Relaxed structures: Zn2SSe

Biaxial strain was applied to Zn2SSe in the (001) plane. Positive strain is tensile. The atoms and the rest of the lattice relaxed, so that the only stress is the imposed one.

Zn2SSe (P-4m2), relaxed in rVV10 (VASP):
{"group": "P-4m2", "cell": {"a": 3.967, "c": 5.608}, "sites": [["S", "1c", 0.5, 0.5, 0.5], ["Se", "1a", 0, 0, 0], ["Zn", "2g", 0, 0.5, 0.2634]]}

Zn2SSe (P-4m2), relaxed in LAK (VASP):
{"group": "P-4m2", "cell": {"a": 3.952, "c": 5.629}, "sites": [["S", "1c", 0.5, 0.5, 0.5], ["Se", "1a", 0, 0, 0], ["Zn", "2g", 0, 0.5, 0.2629]]}

Zn2SSe (P-4m2), +0.75% biaxial strain in the (001) plane, relaxed in r2SCAN (VASP):
{"group": "P-4m2", "cell": {"a": 3.934, "c": 5.482}, "sites": [["S", "1c", 0.5, 0.5, 0.5], ["Se", "1a", 0, 0, 0], ["Zn", "2g", 0, 0.5, 0.2631]]}

Zn2SSe (P-4m2), +0.75% biaxial strain in the (001) plane, relaxed in PBEsol (Quantum ESPRESSO):
{"group": "P-4m2", "cell": {"a": 3.912, "c": 5.44}, "sites": [["S", "1c", 0.5, 0.5, 0.5], ["Se", "1a", 0, 0, 0], ["Zn", "2g", 0, 0.5, 0.2635]]}

Zn2SSe (P-4m2), +0.75% biaxial strain in the (001) plane, relaxed in rVV10 (VASP):
{"group": "P-4m2", "cell": {"a": 3.997, "c": 5.559}, "sites": [["S", "1c", 0.5, 0.5, 0.5], ["Se", "1a", 0, 0, 0], ["Zn", "2g", 0, 0.5, 0.2635]]}

Zn2SSe (P-4m2), +1.5% biaxial strain in the (001) plane, relaxed in r2SCAN (VASP):
{"group": "P-4m2", "cell": {"a": 3.963, "c": 5.43}, "sites": [["S", "1c", 0.5, 0.5, 0.5], ["Se", "1a", 0, 0, 0], ["Zn", "2g", 0, 0.5, 0.2629]]}

Zn2SSe (P-4m2), +1.5% biaxial strain in the (001) plane, relaxed in rVV10 (VASP):
{"group": "P-4m2", "cell": {"a": 4.027, "c": 5.508}, "sites": [["S", "1c", 0.5, 0.5, 0.5], ["Se", "1a", 0, 0, 0], ["Zn", "2g", 0, 0.5, 0.2637]]}

Zn2SSe (P-4m2), +1.5% biaxial strain in the (001) plane, relaxed in LAK (VASP):
{"group": "P-4m2", "cell": {"a": 4.013, "c": 5.537}, "sites": [["S", "1c", 0.5, 0.5, 0.5], ["Se", "1a", 0, 0, 0], ["Zn", "2g", 0, 0.5, 0.2627]]}

Zn2SSe (P-4m2), +2.25% biaxial strain in the (001) plane, relaxed in r2SCAN (VASP):
{"group": "P-4m2", "cell": {"a": 3.992, "c": 5.383}, "sites": [["S", "1c", 0.5, 0.5, 0.5], ["Se", "1a", 0, 0, 0], ["Zn", "2g", 0, 0.5, 0.263]]}

Zn2SSe (P-4m2), +2.25% biaxial strain in the (001) plane, relaxed in PBEsol (Quantum ESPRESSO):
{"group": "P-4m2", "cell": {"a": 3.97, "c": 5.338}, "sites": [["S", "1c", 0.5, 0.5, 0.5], ["Se", "1a", 0, 0, 0], ["Zn", "2g", 0, 0.5, 0.2638]]}

Zn2SSe (P-4m2), +2.25% biaxial strain in the (001) plane, relaxed in rVV10 (VASP):
{"group": "P-4m2", "cell": {"a": 4.056, "c": 5.456}, "sites": [["S", "1c", 0.5, 0.5, 0.5], ["Se", "1a", 0, 0, 0], ["Zn", "2g", 0, 0.5, 0.2638]]}

Zn2SSe (P-4m2), +2.25% biaxial strain in the (001) plane, relaxed in LAK (VASP):
{"group": "P-4m2", "cell": {"a": 4.042, "c": 5.481}, "sites": [["S", "1c", 0.5, 0.5, 0.5], ["Se", "1a", 0, 0, 0], ["Zn", "2g", 0, 0.5, 0.2642]]}

Zn2SSe (P-4m2), +2.25% biaxial strain in the (001) plane, other dimensions held, relaxed in r2SCAN (VASP):
{"group": "P-4m2", "cell": {"a": 3.992, "c": 5.531}, "sites": [["S", "1c", 0.5, 0.5, 0.5], ["Se", "1a", 0, 0, 0], ["Zn", "2g", 0, 0.5, 0.2624]]}

Zn2SSe (P-4m2), +2.25% biaxial strain in the (001) plane, other dimensions held, relaxed in PBEsol (Quantum ESPRESSO):
{"group": "P-4m2", "cell": {"a": 3.97, "c": 5.49}, "sites": [["S", "1c", 0.5, 0.5, 0.5], ["Se", "1a", 0, 0, 0], ["Zn", "2g", 0, 0.5, 0.2632]]}

Zn2SSe (P-4m2), +2.25% biaxial strain in the (001) plane, other dimensions held, relaxed in rVV10 (VASP):
{"group": "P-4m2", "cell": {"a": 4.056, "c": 5.607}, "sites": [["S", "1c", 0.5, 0.5, 0.5], ["Se", "1a", 0, 0, 0], ["Zn", "2g", 0, 0.5, 0.2632]]}

Zn2SSe (P-4m2), +2.25% biaxial strain in the (001) plane, other dimensions held, relaxed in LAK (VASP):
{"group": "P-4m2", "cell": {"a": 4.042, "c": 5.625}, "sites": [["S", "1c", 0.5, 0.5, 0.5], ["Se", "1a", 0, 0, 0], ["Zn", "2g", 0, 0.5, 0.2624]]}
